C2Cl4N3As (Cmcm)

This crystal was derived from C2Cl4N3P (Cmcm) by replacing P by As.

How was it computed?
Structure relaxed by r2SCAN+D3(BJ) in our DFT code. Also run on that structure: the hybrid HSE06+D3(BJ) (VASP). Relaxed separately: rVV10 (our DFT code).

Computing times, on virtual CPUs of a shared AMD EPYC server
Method | k-points | One run
r2SCAN+D3(BJ) (our DFT code) | 5×5×4 | 2.5 min on 1 CPU
r2SCAN+D3(BJ) (VASP) | 5×5×4 | not given
rVV10 (our DFT code) | 5×5×4 | 75 s on 1 CPU
r2SCAN (our DFT code) | 5×5×4 | 45 s on 2 CPUs
HSE06+D3(BJ) (VASP) | 3×3×2 | not given
One run is the wall time to compute the 20-atom cell from scratch, at fixed geometry with those k-points, plus any analysis of its bands, orbitals and charges, which differs between methods.

The formation energy's elemental references include diamond-cubic C.

Where are the atoms?
{"space_group": "Cmcm (No. 63)", "abc_angstrom": [7.14, 12.952, 8.653], "angles": [90, 90, 90], "sites": [["C", "8f", 0, 0.2133, 0.6169], ["N", "4c", 0, 0.7349, 0.25], ["N", "8f", 0, 0.1152, 0.5814], ["As", "4c", 0, 0.0368, 0.75], ["Cl", "8f", 0, 0.2949, 0.0444], ["Cl", "8g", 0.2355, 0.0606, 0.25]]}

As has 2 Cl at 2.10 and 2 N at 1.78 Å; C has 1 Cl at 1.75 and 2 N at 1.31 to 1.33 Å.

What does the calculation predict?
Band gap (eV): r2SCAN+D3(BJ) gives 3.30, HSE06+D3(BJ) gives 4.23, rVV10 gives 2.38
Formation energy (eV/atom): r2SCAN+D3(BJ) gives −0.083, rVV10 gives −0.055
Volume per atom (Å³): r2SCAN+D3(BJ) gives 20.00, rVV10 gives 19.72
Bulk modulus (GPa): rVV10 gives 14
Harmonic-mean electron mass (m_e): r2SCAN+D3(BJ) gives 1.439, rVV10 gives 1.489
Shear modulus (GPa): rVV10 gives 4
Highest TO phonon at Γ (cm⁻¹): rVV10 gives 1447

In r2SCAN+D3(BJ) the gap is direct; the valence edge is mainly N p; the conduction edge is mainly Cl p and As s.

What is known of its stability?
At 0 K, rVV10 finds no imaginary vibration at the zone centre.